HfCo4As2 (Pmn21)

The starting structure is that of HfNi4As2 (P42/mnm), with Ni replaced by Co.

Method
VASP relaxed the atoms and the lattice in PBE, with PBE PAW potentials (Co, As, Hf_pv), a 520 eV cutoff, Gaussian smearing of 0.1 eV and 7×4×2 k-points along the computed cell's own vectors. The spins are collinear and spin–orbit coupling is left out, so no moment has an orbital part. An atom's moment is the part within a sphere round it, so the atoms' moments needn't add up to the cell's. In a test, such moments on V to Ni lay typically 0.2 to 0.4 μB from measured ordered moments. In a test, a search of spin orders like the one below ended with antiparallel spins for three in four known antiferromagnets, and with parallel ones for seven in eight ferromagnets.

Computing times, on virtual CPUs of a shared server
Method | k-points | Work | Runs | Total CPU time
PBE (VASP) | 7×4×2 | 1 cell of 28 atoms, relaxed | 8 | 9.7 h
A total includes any relaxation, mostly from another method's geometry, and further runs for band edges, spin states, other properties or references, whose cells and meshes can differ.

The relaxed crystal lies within 0.1 Å of the higher symmetry P42/mnm. In a test of crystals so near a higher symmetry, about one in twenty had stopped over 1 meV per atom short of its minimum. The PBE formation energy is against the pure elements, each relaxed by the same method, and has no fitted corrections. In a test on known compounds, such values lay typically 0.05 eV per atom from measured enthalpies, and over 0.18 in one case of ten. It doesn't show whether the crystal is stable against other compounds.

Structure
The crystal is orthorhombic (Pmn21). Its 28-atom cell in fractional coordinates:
a, b, c = 3.706, 7.049, 14.103 Å; α, β, γ = 90°, 90°, 90°
Co 0.5 0.1513 0.2932
Co 0.5 0.8481 0.2074
Co 0 0.3481 0.0426
Co 0 0.6513 0.4568
Co 0.5 0.585 0.0764
Co 0.5 0.4142 0.4248
Co 0 0.085 0.1736
Co 0 0.9142 0.3252
Co 0.5 0.1513 0.7932
Co 0.5 0.8481 0.7074
Co 0 0.3481 0.5426
Co 0 0.6513 0.9568
Co 0.5 0.585 0.5764
Co 0.5 0.4142 0.9248
Co 0 0.085 0.6736
Co 0 0.9142 0.8252
As 0.5 0.7186 0.3594
As 0.5 0.2812 0.1411
As 0 0.7812 0.1089
As 0 0.2186 0.3906
As 0.5 0.7186 0.8594
As 0.5 0.2812 0.6411
As 0 0.7812 0.6089
As 0 0.2186 0.8906
Hf 0 0.5017 0.2499
Hf 0.5 0.0017 0.0001
Hf 0 0.5017 0.7499
Hf 0.5 0.0017 0.5001

Spin moments in μB, in the same order of atoms:
PBE: 0.88 0.76 0.76 −0.88 0.84 −0.84 0.84 0.84 −0.88 −0.76 −0.76 0.88 −0.84 0.84 −0.84 −0.84 0.00 0.00 0.00 0.00 0.00 0.00 0.00 0.00 −0.01 −0.01 0.01 0.01

Results
Property | Method and value
Net spin moment of the 28-atom cell | PBE gives 0.00 μB
Formation energy | PBE gives −0.387 eV/atom
Volume | PBE gives 13.16 Å³ per atom

In PBE the state given has antiparallel spins that cancel, and no gap or one of under 0.1 eV. Its spins started with sizes of 2.5 μB on Co. The cell was doubled to hold this order. The crystal was first relaxed from a start with parallel spins, and two other patterns of signs were then tried at that geometry. The lower lay 3 meV per atom of Co below the first state, so it was relaxed in its turn and is the one given. The first had parallel spins, with a net moment of 11.42 μB for this cell. So small a difference leaves the true order open. The relaxation kept the symmetry of the atoms and their starting spins. Any distortions of under 0.02 Å were then averaged out. The crystal started in the space group P42/mnm and ended in Pmn21. That change may belong to this one state at 0 K, and need not be seen in a sample.